Monoclinic NaCoGe3O8 from first principles

The starting structure is that of NaAlSi3O8 (Pc), with Al replaced by Co, and Si replaced by Ge.

Method
VASP relaxed the atoms and the lattice in PBE+U, with PBE PAW potentials (O, Na_pv, Co, Ge_d), a 520 eV cutoff, Gaussian smearing of 0.05 eV, U = 3.32 eV on Co d and 4×5×3 k-points along the computed cell's own vectors. r2SCAN was run once at that geometry, with no U, from the same starting spins. The spins are collinear and spin–orbit coupling is left out, so no moment has an orbital part. An atom's moment is the part within a sphere round it, so the atoms' moments needn't add up to the cell's. In a test, such moments on V to Ni lay typically 0.2 to 0.4 μB from measured ordered moments. In a test, a search of spin orders like the one below ended with antiparallel spins for three in four known antiferromagnets, and with parallel ones for seven in eight ferromagnets.

Computing times, on virtual CPUs of a shared server
Method | k-points | Work | Runs | Total CPU time
PBE+U (VASP) | 4×5×3 | 1 cell of 26 atoms, relaxed | 14 | 16 h
r2SCAN (VASP) | 4×5×3 | 1 cell of 26 atoms, fixed geometry | 1 | 12 h
A total includes any relaxation, mostly from another method's geometry, and further runs for band edges, spin states, other properties or references, whose cells and meshes can differ.

The PBE+U formation energy is against the pure elements, each relaxed by the same method but with no U on Co. It includes the fitted corrections of Wang et al. (2021) that the Materials Project uses: −0.687 eV for each O and −1.638 eV for each Co. In a test on known compounds, such values lay typically 0.05 eV per atom from measured enthalpies, and over 0.18 in one case of ten. It doesn't show whether the crystal is stable against other compounds.

Structure
The crystal is monoclinic (Pc). Its 26-atom cell in POSCAR format:
NaCoGe3O8
1.0
8.5818 0 0.0699
0 5.0376 0
-8.2217 0 9.1502
O Na Co Ge
16 2 2 6
Direct
0.5226 0.6686 0.6965
0.1073 0.8178 0.302
0.5039 0.1632 0.8144
0.8703 0.3164 0.1865
0.5039 0.8368 0.3144
0.8703 0.6836 0.6865
0.5226 0.3314 0.1965
0.1073 0.1822 0.802
0.1191 0.5186 0.6199
0.8872 0.9966 0.3886
0.8872 0.0034 0.8886
0.1191 0.4814 0.1199
0.2673 0.2657 0.4822
0.716 0.7307 0.9997
0.716 0.2693 0.4997
0.2673 0.7343 0.9822
0.4827 0.3326 0.9886
0.4827 0.6674 0.4886
0.3492 0.3891 0.6575
0.3492 0.6109 0.1575
0.0334 0.107 0.343
0.6543 0.8883 0.8437
0.9605 0.595 0.1512
0.6543 0.1117 0.3437
0.9605 0.405 0.6512
0.0334 0.893 0.843

Spin moments in μB, in the same order of atoms:
PBE+U: 0.16 0.00 0.18 0.02 0.18 0.02 0.16 0.00 0.18 0.01 0.01 0.18 0.15 0.01 0.01 0.15 0.00 0.00 3.05 3.05 0.01 0.02 0.02 0.02 0.02 0.01
r2SCAN: 0.18 0.00 0.20 0.02 0.20 0.02 0.18 0.00 0.20 0.01 0.01 0.20 0.16 0.01 0.01 0.16 0.00 0.00 3.00 3.00 0.01 0.02 0.02 0.02 0.02 0.01

Results
Net spin moment of the 26-atom cell: PBE+U gives 8.00 μB, r2SCAN gives 8.00 μB
Formation energy: PBE+U gives −1.944 eV/atom
Volume: PBE+U gives 15.33 Å³ per atom

In PBE+U the state given has parallel spins, and a gap at the computed k-points. Its spins started with sizes of 0.6 μB on Co. The crystal was first relaxed from a start with parallel spins, and one other pattern of signs was then tried at that geometry. The first state is the one given. The other had antiparallel spins that cancel, and lay within 1 meV per atom of Co of it, above or below. So small a difference leaves the true order open. The relaxation kept the symmetry of the atoms and their starting spins. Any distortions of under 0.02 Å were then averaged out.